Relaxed structures: Co2Pt2PdNi

Biaxial strain was applied to Co2Pt2PdNi in the (001) plane. Positive strain is tensile. The atoms and the rest of the lattice relaxed, so that the only stress is the imposed one.

Co2Pt2PdNi (P4mm), -1.5% biaxial strain in the (001) plane, spin-polarized, relaxed in PBEsol (VASP):
{"group": "P4mm", "cell": {"a": 2.619, "c": 11.06}, "sites": [["Co", "1a", 0, 0, 0.3351], ["Co", "1a", 0, 0, 0.9984], ["Ni", "1a", 0, 0, 0.6667], ["Pd", "1b", 0.5, 0.5, 0.8342], ["Pt", "1b", 0.5, 0.5, 0.1659], ["Pt", "1b", 0.5, 0.5, 0.4998]]}

Co2Pt2PdNi (P4mm), -0.75% biaxial strain in the (001) plane, spin-polarized, relaxed in PBEsol (VASP):
{"group": "P4mm", "cell": {"a": 2.639, "c": 10.969}, "sites": [["Co", "1a", 0, 0, 0.3352], ["Co", "1a", 0, 0, 0.9983], ["Ni", "1a", 0, 0, 0.6667], ["Pd", "1b", 0.5, 0.5, 0.8342], ["Pt", "1b", 0.5, 0.5, 0.1658], ["Pt", "1b", 0.5, 0.5, 0.4999]]}

Co2Pt2PdNi (P4mm), +0.75% biaxial strain in the (001) plane, spin-polarized, relaxed in PBEsol (VASP):
{"group": "P4mm", "cell": {"a": 2.679, "c": 10.781}, "sites": [["Co", "1a", 0, 0, 0.3353], ["Co", "1a", 0, 0, 0.998], ["Ni", "1a", 0, 0, 0.6669], ["Pd", "1b", 0.5, 0.5, 0.8341], ["Pt", "1b", 0.5, 0.5, 0.1656], ["Pt", "1b", 0.5, 0.5, 0.5002]]}

Co2Pt2PdNi (P4mm), +1.5% biaxial strain in the (001) plane, spin-polarized, relaxed in PBEsol (VASP):
{"group": "P4mm", "cell": {"a": 2.698, "c": 10.687}, "sites": [["Co", "1a", 0, 0, 0.3354], ["Co", "1a", 0, 0, 0.9978], ["Ni", "1a", 0, 0, 0.6669], ["Pd", "1b", 0.5, 0.5, 0.834], ["Pt", "1b", 0.5, 0.5, 0.1655], ["Pt", "1b", 0.5, 0.5, 0.5003]]}

Co2Pt2PdNi (P4mm), +1.5% biaxial strain in the (001) plane, other dimensions held, spin-polarized, relaxed in PBEsol (VASP):
{"group": "P4mm", "cell": {"a": 2.698, "c": 10.875}, "sites": [["Co", "1a", 0, 0, 0.3354], ["Co", "1a", 0, 0, 0.9983], ["Ni", "1a", 0, 0, 0.6665], ["Pd", "1b", 0.5, 0.5, 0.8342], ["Pt", "1b", 0.5, 0.5, 0.1657], ["Pt", "1b", 0.5, 0.5, 0.4999]]}
